Relaxed structures: Pt3Ni4

Films of Pt3Ni4 with (11-20) faces were cut to different thicknesses. Each has the bulk's composition, and bare surfaces. Indices refer to the conventional cell of the ordered crystal (R3m). On the cubic axes of the simpler crystal in which Ni and Pt aren't told apart, (11-20) is of the type {110}. The in-plane lattice was held at the bulk's, and all atoms relaxed.

The (11-20) surface of Pt3Ni4 (R3m), 4.0 Å film, spin-polarized, relaxed in r2SCAN:
21
Lattice="14.8538 0.0012 0 -0.4821 4.6081 0 0 0 15.652" pbc="T T F"
Pt 10.524 0.34 6.531
Pt 2.179 0.992 6.52
Pt 14.518 2.291 6.519
Ni 12.286 3.598 6.6
Ni 8.189 1.627 6.668
Ni 6.071 2.972 6.721
Ni 3.974 4.304 6.653
Ni 6.33 0.658 7.826
Ni 12.53 1.342 7.826
Ni 4.16 1.995 7.826
Pt 10.209 2.642 7.826
Pt 1.97 3.309 7.826
Ni 7.995 3.927 7.826
Pt 14.263 4.582 7.826
Ni 6.071 2.972 8.931
Ni 8.189 1.627 8.984
Ni 3.974 4.304 8.999
Pt 10.524 0.34 9.121
Pt 2.179 0.992 9.132
Pt 14.518 2.291 9.133
Ni 12.286 3.598 9.052

The (11-20) surface of Pt3Ni4 (R3m), 4.0 Å film, spin-polarized, relaxed in PBEsol:
21
Lattice="14.689 -0.0041 0 -0.4784 4.5728 0 0 0 15.652" pbc="T T F"
Pt 10.388 0.336 6.524
Pt 2.142 0.97 6.494
Pt 14.373 2.278 6.493
Ni 8.109 1.623 6.697
Ni 6.006 2.937 6.726
Ni 12.166 3.594 6.664
Ni 3.897 4.251 6.696
Ni 6.247 0.645 7.826
Ni 12.398 1.314 7.826
Ni 4.119 1.946 7.826
Pt 10.141 2.623 7.826
Pt 1.89 3.253 7.826
Ni 7.897 3.925 7.826
Pt 14.154 4.568 7.826
Ni 6.006 2.937 8.926
Ni 8.109 1.623 8.955
Ni 12.166 3.594 8.988
Ni 3.897 4.251 8.956
Pt 10.388 0.336 9.128
Pt 2.142 0.97 9.158
Pt 14.373 2.278 9.159

The (11-20) surface of Pt3Ni4 (R3m), 5.3 Å film, spin-polarized, relaxed in r2SCAN:
28
Lattice="14.8538 0.0012 0 -0.4821 4.6081 0 0 0 16.9781" pbc="T T F"
Pt 10.504 0.363 6.483
Pt 2.171 0.924 6.461
Pt 14.516 2.29 6.452
Ni 12.286 3.606 6.551
Ni 8.216 1.664 6.774
Ni 6.087 2.966 6.841
Ni 3.981 4.255 6.763
Pt 10.298 2.677 7.749
Pt 1.923 3.226 7.724
Pt 14.237 4.58 7.724
Ni 6.323 0.709 7.784
Ni 12.539 1.337 7.767
Ni 4.134 1.943 7.812
Ni 7.998 4.032 7.758
Pt 10.539 0.373 9.229
Ni 8.239 1.728 9.22
Ni 6.082 3.013 9.194
Ni 12.298 3.641 9.211
Ni 3.893 4.247 9.166
Pt 2.164 0.922 9.254
Pt 14.478 2.276 9.255
Ni 6.328 0.662 10.137
Ni 4.222 1.951 10.215
Ni 7.975 3.968 10.204
Ni 12.527 1.302 10.427
Pt 10.263 2.667 10.495
Pt 1.93 3.228 10.517
Pt 14.275 4.594 10.526

The (11-20) surface of Pt3Ni4 (R3m), 5.3 Å film, spin-polarized, relaxed in PBEsol:
28
Lattice="14.689 -0.0041 0 -0.4784 4.5728 0 0 0 16.9781" pbc="T T F"
Pt 10.38 0.354 6.504
Pt 2.152 0.945 6.476
Pt 14.372 2.283 6.464
Ni 12.149 3.59 6.689
Ni 8.107 1.637 6.805
Ni 6.002 2.929 6.831
Ni 3.923 4.248 6.787
Pt 14.612 -0.003 7.74
Pt 1.892 3.225 7.737
Ni 6.251 0.651 7.831
Ni 12.404 1.324 7.774
Ni 4.114 1.906 7.797
Pt 10.152 2.643 7.76
Ni 7.892 3.957 7.782
Ni 6.012 2.937 9.147
Pt 10.391 0.357 9.218
Pt 2.131 0.939 9.242
Ni 8.131 1.671 9.196
Pt 14.373 2.284 9.238
Ni 12.165 3.61 9.205
Ni 3.875 4.192 9.181
Ni 6.241 0.642 10.147
Ni 4.162 1.962 10.191
Ni 7.867 3.924 10.173
Ni 12.388 1.304 10.289
Pt 14.612 -0.004 10.515
Pt 10.141 2.64 10.474
Pt 1.912 3.232 10.502

The (11-20) surface of Pt3Ni4 (R3m), 6.6 Å film, spin-polarized, relaxed in r2SCAN:
35
Lattice="14.8538 0.0012 0 -0.4821 4.6081 0 0 0 18.3041" pbc="T T F"
Pt 10.472 0.342 6.499
Pt 2.215 0.982 6.475
Pt 14.521 2.288 6.461
Ni 12.277 3.603 6.546
Ni 8.171 1.629 6.747
Ni 4.003 4.316 6.718
Ni 6.087 2.959 6.857
Ni 12.524 1.321 7.744
Pt 10.269 2.66 7.725
Pt 1.956 3.281 7.692
Pt 14.258 4.584 7.69
Ni 6.314 0.657 7.895
Ni 4.171 1.969 7.853
Ni 7.985 3.972 7.864
Pt 10.533 0.368 9.152
Pt 2.166 0.96 9.152
Ni 8.214 1.689 9.152
Pt 14.472 2.277 9.152
Ni 6.095 2.983 9.152
Ni 12.31 3.655 9.152
Ni 3.919 4.22 9.152
Ni 6.314 0.657 10.409
Ni 7.985 3.972 10.44
Ni 4.171 1.969 10.451
Ni 12.524 1.321 10.56
Pt 10.269 2.66 10.579
Pt 1.956 3.281 10.612
Pt 14.258 4.584 10.614
Ni 6.087 2.959 11.447
Ni 8.171 1.629 11.557
Ni 4.003 4.316 11.586
Pt 10.472 0.342 11.805
Pt 2.215 0.982 11.829
Pt 14.521 2.288 11.843
Ni 12.277 3.603 11.758

The (11-20) surface of Pt3Ni4 (R3m), 6.6 Å film, spin-polarized, relaxed in PBEsol:
35
Lattice="14.689 -0.0041 0 -0.4784 4.5728 0 0 0 18.3041" pbc="T T F"
Pt 10.336 0.321 6.529
Pt 2.181 0.98 6.496
Pt 14.383 2.278 6.483
Ni 12.138 3.579 6.699
Ni 8.08 1.609 6.801
Ni 3.948 4.28 6.794
Ni 6.016 2.945 6.85
Ni 12.384 1.297 7.745
Pt 10.137 2.616 7.748
Pt 1.906 3.259 7.721
Pt 14.141 4.564 7.713
Ni 6.249 0.653 7.913
Ni 4.146 1.962 7.851
Ni 7.882 3.921 7.872
Pt 10.406 0.343 9.152
Pt 2.152 0.974 9.152
Ni 8.113 1.651 9.152
Pt 14.329 2.261 9.152
Ni 6.014 2.937 9.152
Ni 12.163 3.615 9.152
Ni 3.899 4.206 9.152
Ni 6.249 0.653 10.391
Ni 7.882 3.921 10.432
Ni 4.146 1.962 10.453
Ni 12.384 1.297 10.559
Pt 10.137 2.616 10.556
Pt 1.906 3.259 10.583
Pt 14.141 4.564 10.591
Ni 8.08 1.609 11.503
Ni 6.016 2.945 11.454
Ni 3.948 4.28 11.51
Ni 12.138 3.579 11.605
Pt 10.336 0.321 11.775
Pt 2.181 0.98 11.808
Pt 14.383 2.278 11.822
